Relaxed structures: NaPb3

Biaxial strain was applied to NaPb3 in the (110) plane. Positive strain is tensile. The atoms and the rest of the lattice relaxed, so that the only stress is the imposed one.

NaPb3 (P4/mmm), relaxed in r2SCAN (VASP):
{"group": "P4/mmm", "cell": {"a": 4.832, "c": 5.005}, "sites": [["Na", "1a", 0, 0, 0], ["Pb", "1c", 0.5, 0.5, 0], ["Pb", "2e", 0, 0.5, 0.5]]}

NaPb3 (P4/mmm), relaxed in r2SCAN+rVV10 (VASP):
{"group": "P4/mmm", "cell": {"a": 4.798, "c": 4.962}, "sites": [["Na", "1a", 0, 0, 0], ["Pb", "1c", 0.5, 0.5, 0], ["Pb", "2e", 0, 0.5, 0.5]]}

NaPb3 (P4/mmm), -0.75% biaxial strain in the (110) plane, relaxed in r2SCAN (VASP):
{"group": "Cmmm", "cell": {"a": 6.782, "b": 6.916, "c": 4.969}, "sites": [["Na", "2a", 0, 0, 0], ["Pb", "2b", 0, 0.5, 0], ["Pb", "4f", 0.25, 0.25, 0.5]]}

NaPb3 (P4/mmm), -0.75% biaxial strain in the (110) plane, relaxed in PBEsol (VASP):
{"group": "Cmmm", "cell": {"a": 6.714, "b": 6.842, "c": 4.94}, "sites": [["Na", "2a", 0, 0, 0], ["Pb", "2b", 0, 0.5, 0], ["Pb", "4f", 0.25, 0.25, 0.5]]}

NaPb3 (P4/mmm), -0.75% biaxial strain in the (110) plane, relaxed in LDA (CP2K) (doubtful):
{"group": "Cmmm", "cell": {"a": 6.661, "b": 6.796, "c": 4.714}, "sites": [["Na", "2a", 0, 0, 0], ["Pb", "2b", 0, 0.5, 0], ["Pb", "4f", 0.25, 0.25, 0.5]]}

NaPb3 (P4/mmm), -1.5% biaxial strain in the (110) plane, relaxed in r2SCAN (VASP):
{"group": "Cmmm", "cell": {"a": 6.73, "b": 6.992, "c": 4.931}, "sites": [["Na", "2a", 0, 0, 0], ["Pb", "2b", 0, 0.5, 0], ["Pb", "4f", 0.25, 0.25, 0.5]]}

NaPb3 (P4/mmm), -1.5% biaxial strain in the (110) plane, relaxed in PBEsol (VASP):
{"group": "Cmmm", "cell": {"a": 6.663, "b": 6.917, "c": 4.903}, "sites": [["Na", "2a", 0, 0, 0], ["Pb", "2b", 0, 0.5, 0], ["Pb", "4f", 0.25, 0.25, 0.5]]}

NaPb3 (P4/mmm), -1.5% biaxial strain in the (110) plane, relaxed in LDA (CP2K) (doubtful):
{"group": "Cmmm", "cell": {"a": 6.611, "b": 6.854, "c": 4.679}, "sites": [["Na", "2a", 0, 0, 0], ["Pb", "2b", 0, 0.5, 0], ["Pb", "4f", 0.25, 0.25, 0.5]]}

NaPb3 (P4/mmm), -2.25% biaxial strain in the (110) plane, relaxed in r2SCAN (VASP):
{"group": "Cmmm", "cell": {"a": 6.679, "b": 7.046, "c": 4.894}, "sites": [["Na", "2a", 0, 0, 0], ["Pb", "2b", 0, 0.5, 0], ["Pb", "4f", 0.25, 0.25, 0.5]]}

NaPb3 (P4/mmm), -2.25% biaxial strain in the (110) plane, relaxed in PBEsol (VASP):
{"group": "Cmmm", "cell": {"a": 6.613, "b": 6.969, "c": 4.866}, "sites": [["Na", "2a", 0, 0, 0], ["Pb", "2b", 0, 0.5, 0], ["Pb", "4f", 0.25, 0.25, 0.5]]}

NaPb3 (P4/mmm), -2.25% biaxial strain in the (110) plane, relaxed in r2SCAN+rVV10 (VASP):
{"group": "Cmmm", "cell": {"a": 6.633, "b": 6.998, "c": 4.851}, "sites": [["Na", "2a", 0, 0, 0], ["Pb", "2b", 0, 0.5, 0], ["Pb", "4f", 0.25, 0.25, 0.5]]}

NaPb3 (P4/mmm), -2.25% biaxial strain in the (110) plane, relaxed in LDA (CP2K) (doubtful):
{"group": "Cmmm", "cell": {"a": 6.561, "b": 6.907, "c": 4.643}, "sites": [["Na", "2a", 0, 0, 0], ["Pb", "2b", 0, 0.5, 0], ["Pb", "4f", 0.25, 0.25, 0.5]]}

NaPb3 (P4/mmm), -2.25% biaxial strain in the (110) plane, other dimensions held, relaxed in r2SCAN (VASP):
{"group": "Cmmm", "cell": {"a": 6.679, "b": 6.833, "c": 4.894}, "sites": [["Na", "2a", 0, 0, 0], ["Pb", "2b", 0, 0.5, 0], ["Pb", "4f", 0.25, 0.25, 0.5]]}

NaPb3 (P4/mmm), -2.25% biaxial strain in the (110) plane, other dimensions held, relaxed in PBEsol (VASP):
{"group": "Cmmm", "cell": {"a": 6.613, "b": 6.765, "c": 4.866}, "sites": [["Na", "2a", 0, 0, 0], ["Pb", "2b", 0, 0.5, 0], ["Pb", "4f", 0.25, 0.25, 0.5]]}

NaPb3 (P4/mmm), -2.25% biaxial strain in the (110) plane, other dimensions held, relaxed in LDA (CP2K) (doubtful):
{"group": "Cmmm", "cell": {"a": 6.561, "b": 6.712, "c": 4.643}, "sites": [["Na", "2a", 0, 0, 0], ["Pb", "2b", 0, 0.5, 0], ["Pb", "4f", 0.25, 0.25, 0.5]]}
